CoFe2Pt4Ni5 (Pmm2)

This crystal was built from MnFe2Pt4Ni5 (Pmm2; itself made from Ni3Fe by substitution) by replacing Mn by Co.

We optimised the atoms and lattice with plane-wave LDA, keeping the symmetry. We then ran r2SCAN on the result. For comparison we relaxed it with the machine-learned potential MACE-MPA-0.

Computing times, on virtual CPUs of a shared Intel Xeon (Granite Rapids) server
Method | k-points | One run
LDA | 10×9×3 | 1.7 min on 12 CPUs
r2SCAN | 10×9×3 | 4.5 min on 4 CPUs
MACE-MPA-0 | n/a | under 1 s on 1 CPU
One run is the wall time to compute the 12-atom cell from scratch, at fixed geometry with those k-points, plus any analysis of its bands, orbitals and charges, which differs between methods.

The density of states is a broadened average over interpolated bands, and can be 20% or more from the value at the Fermi level itself. Bulk CoFe2Pt4Ni5 was computed with parallel spins. At its relaxed geometry under LDA, one antiparallel start ends within 15 meV per magnetic atom, so the true order is left open.

The crystal is orthorhombic (Pmm2). Its primitive cell in extended XYZ format, in Å:
12
Lattice="0 0 3.6211 -3.6192 0 0 0 -10.9219 0" pbc="T T T"
Co 0 -7.235 0
Fe 0 -10.904 0
Fe 0 -3.698 0
Ni -1.81 -1.912 0
Ni -1.81 -3.7 1.811
Ni 0 -5.467 1.811
Ni -1.81 -7.228 1.811
Ni 0 -9.001 1.811
Pt -1.81 -10.92 1.811
Pt 0 -1.938 1.811
Pt -1.81 -5.469 0
Pt -1.81 -8.98 0

Property | LDA | MACE-MPA-0 | r2SCAN
Formation energy (eV/atom) | −0.091 | −0.140 | n/a
Spin moment per atom (μB) | 1.02 | n/a | 1.16
Volume per atom (Å³) | 11.93 | 12.92 | n/a
Bulk modulus (GPa) | n/a | 215 | n/a
Density of states within 0.4 eV of E_F (states/eV per atom) | 1.15 | n/a | 0.69

It has no band gap in LDA.

At 0 K, MACE-MPA-0 finds no imaginary vibration in a supercell of 48 atoms.